Relaxed structures: ZrO2

Films of ZrO2 with (100) faces were cut to different thicknesses. Each has the bulk's composition, and bare surfaces. The in-plane lattice was held at the bulk's, and all atoms relaxed.

The (100) surface of ZrO2 (P21/c), 5.1 Å film, relaxed in PBEsol:
12
Lattice="5.2116 0 0 0 5.2949 0 0 0 17.3469" pbc="T T F"
O 4.2 0.688 6.57
O 3.617 3.336 6.57
Zr 3.009 1.781 7.629
Zr 4.809 4.428 7.629
O 1.351 0.512 8.235
O 1.255 3.159 8.235
O 3.861 0.344 9.112
O 3.957 2.992 9.112
Zr 0.403 1.722 9.717
Zr 2.203 4.37 9.717
O 1.012 0.168 10.777
O 1.594 2.815 10.777

The (100) surface of ZrO2 (P21/c), 10.1 Å film, relaxed in PBEsol:
24
Lattice="5.2116 0 0 0 5.2949 0 0 0 22.4028" pbc="T T F"
O 4.231 0.712 6.558
O 3.586 3.36 6.558
Zr 2.98 1.782 7.605
Zr 4.837 4.43 7.605
O 1.357 0.496 8.351
O 1.248 3.144 8.351
O 3.87 0.345 9.039
O 3.947 2.992 9.039
Zr 0.28 1.722 9.794
Zr 2.326 4.369 9.794
O 1.768 2.602 10.834
O 0.838 5.249 10.834
O 4.374 1.758 11.568
O 3.444 4.405 11.568
Zr 2.886 2.638 12.608
Zr 4.932 5.285 12.608
O 1.341 1.367 13.364
O 1.265 4.015 13.364
O 3.854 1.216 14.052
O 3.963 3.863 14.052
Zr 0.375 2.577 14.797
Zr 2.231 5.225 14.797
O 0.98 1 15.845
O 1.625 3.647 15.845

The (100) surface of ZrO2 (P21/c), 15.2 Å film, relaxed in PBEsol:
36
Lattice="5.2116 0 0 0 5.2949 0 0 0 27.4587" pbc="T T F"
O 4.227 0.7 6.555
O 3.59 3.347 6.555
Zr 2.978 1.772 7.603
Zr 4.839 4.42 7.603
O 1.359 0.486 8.355
O 1.246 3.133 8.355
O 3.876 0.338 9.036
O 3.942 2.985 9.036
Zr 0.269 1.716 9.797
Zr 2.337 4.363 9.797
O 1.754 2.601 10.844
O 0.852 5.249 10.844
O 4.374 1.757 11.564
O 3.444 4.404 11.564
Zr 2.849 2.632 12.607
Zr 4.968 5.279 12.607
O 1.346 1.35 13.463
O 1.26 3.997 13.463
O 3.866 1.218 13.996
O 3.951 3.866 13.996
Zr 0.243 2.584 14.852
Zr 2.363 5.231 14.852
O 0.838 0.812 15.895
O 1.768 3.459 15.895
O 4.36 2.615 16.614
O 3.457 5.262 16.614
Zr 4.942 0.853 17.661
Zr 2.875 3.5 17.661
O 1.336 2.23 18.422
O 1.27 4.878 18.422
O 3.852 2.082 19.104
O 3.965 4.73 19.104
Zr 2.233 0.796 19.856
Zr 0.372 3.444 19.856
O 0.984 1.869 20.904
O 1.622 4.516 20.904
